Computed properties of In3AlAs2Bi2 (Cm)

This crystal was modelled from Ga3AlAs2Bi2 (Cm; itself made from GaBi by substitution) by replacing Ga by In.

The geometry is from PBE (GPAW, 550 eV cutoff) under symmetry constraints. Values from the machine-learned potential PET-OMat-S follow a separate relaxation.

Computing times, on virtual CPUs of a shared server
Method | k-points | One run
PBE (GPAW) | 6×6×4 | 3.3 min on 8 CPUs
r2SCAN (VASP) | 6×6×4 | not given
PET-OMat-S | n/a | under 1 s on 1 CPU
One run is the wall time to compute the 8-atom cell from scratch, at fixed geometry with those k-points, plus any analysis of its bands, orbitals and charges, which differs between methods.

The crystal is monoclinic, Cm (No. 8), with a = 14.858 Å, b = 4.530 Å, c = 7.849 Å, β = 99.8°. Its sites are Al 2a (0.3218, 0, 0.458); In 2a (0.8020, 0, 0.913), 2a (0.0668, 0, 0.666), 2a (0.5578, 0, 0.213); As 2a (0.4933, 0, 0.510), 2a (0.2505, 0, 0.727); Bi 2a (0.0003, 0, 0.994), 2a (0.7577, 0, 0.268).

Property | PBE | PET-OMat-S
Formation energy (eV/atom) | −0.118 | −0.097
Volume per atom (Å³) | 32.54 | 32.85
Bulk modulus (GPa) | n/a | 40

It has no band gap in PBE.

At 0 K, PET-OMat-S finds no imaginary vibration in a supercell of 64 atoms.